Relaxed structures: UCo2Si2

In UCo2Si2, every U atom was replaced by Sc, Y, Zr or La. Each began in the structure of UCo2Si2, and the atoms and the lattice relaxed within its symmetry.

YCo2Si2 (Fmmm), held on the lattice of UCo2Si2, relaxed in PBEsol:
{"group": "Fmmm", "cell": {"a": 5.418, "b": 5.423, "c": 9.481}, "sites": [["Co", "8f", 0.25, 0.25, 0.25], ["Si", "8i", 0, 0, 0.3716], ["Y", "4a", 0, 0, 0]]}
